Relaxed structures: Sr3Ru2O7

In Sr3Ru2O7, every Ru atom was replaced by Ti or Ir. Each began in the structure of Sr3Ru2O7, and the atoms and the lattice relaxed within its symmetry.

Sr3Ir2O7 (I4/mmm), unstable to distortion according to a learned potential, relaxed in PBEsol (VASP):
{"group": "I4/mmm", "cell": {"a": 3.922, "c": 20.479}, "sites": [["Ir", "4e", 0, 0, 0.0998], ["O", "2a", 0, 0, 0], ["O", "4e", 0, 0, 0.198], ["O", "8g", 0, 0.5, 0.0963], ["Sr", "2b", 0, 0, 0.5], ["Sr", "4e", 0, 0, 0.3154]]}
